Relaxed structures: Cu5Zn8

Biaxial strain was applied to Cu5Zn8 in the (001) plane. Positive strain is tensile. The atoms and the rest of the lattice relaxed, so that the only stress is the imposed one.

Cu5Zn8 (I-43m), -1% biaxial strain in the (001) plane, relaxed in PBE (VASP):
{"group": "I-42m", "cell": {"a": 8.795, "c": 8.955}, "sites": [["Cu", "4e", 0, 0, 0.3559], ["Cu", "8f", 0, 0.356, 0], ["Cu", "8i", 0.1724, 0.1724, 0.8277], ["Zn", "8i", 0.1097, 0.1097, 0.1097], ["Zn", "8i", 0.1862, 0.1862, 0.5337], ["Zn", "16j", 0.034, 0.3134, 0.3138]]}

Cu5Zn8 (I-43m), -0.5% biaxial strain in the (001) plane, relaxed in PBE (VASP):
{"group": "I-42m", "cell": {"a": 8.839, "c": 8.923}, "sites": [["Cu", "4e", 0, 0, 0.356], ["Cu", "8f", 0, 0.356, 0], ["Cu", "8i", 0.1723, 0.1723, 0.8277], ["Zn", "8i", 0.1096, 0.1096, 0.1096], ["Zn", "8i", 0.1863, 0.1863, 0.534], ["Zn", "16j", 0.0342, 0.3135, 0.3137]]}

Cu5Zn8 (I-43m), +0.5% biaxial strain in the (001) plane, relaxed in PBE (VASP):
{"group": "I-42m", "cell": {"a": 8.928, "c": 8.852}, "sites": [["Cu", "4e", 0, 0, 0.356], ["Cu", "8f", 0, 0.356, 0], ["Cu", "8i", 0.1722, 0.1722, 0.8278], ["Zn", "8i", 0.1095, 0.1095, 0.1096], ["Zn", "8i", 0.1865, 0.1865, 0.5342], ["Zn", "16j", 0.0341, 0.3137, 0.3135]]}

Cu5Zn8 (I-43m), +1% biaxial strain in the (001) plane, relaxed in PBE (VASP):
{"group": "I-42m", "cell": {"a": 8.972, "c": 8.824}, "sites": [["Cu", "4e", 0, 0, 0.3559], ["Cu", "8f", 0, 0.3559, 0], ["Cu", "8i", 0.1721, 0.1721, 0.8278], ["Zn", "8i", 0.1095, 0.1095, 0.1096], ["Zn", "8i", 0.1865, 0.1865, 0.5342], ["Zn", "16j", 0.034, 0.3138, 0.3135]]}

Cu5Zn8 (I-43m), +1% biaxial strain in the (001) plane, other dimensions held, relaxed in PBE (VASP):
{"group": "I-42m", "cell": {"a": 8.972, "c": 8.884}, "sites": [["Cu", "4e", 0, 0, 0.3559], ["Cu", "8f", 0, 0.3559, 0], ["Cu", "8i", 0.1721, 0.1721, 0.8279], ["Zn", "8i", 0.1094, 0.1094, 0.1095], ["Zn", "8i", 0.1865, 0.1865, 0.5342], ["Zn", "16j", 0.0341, 0.3137, 0.3135]]}
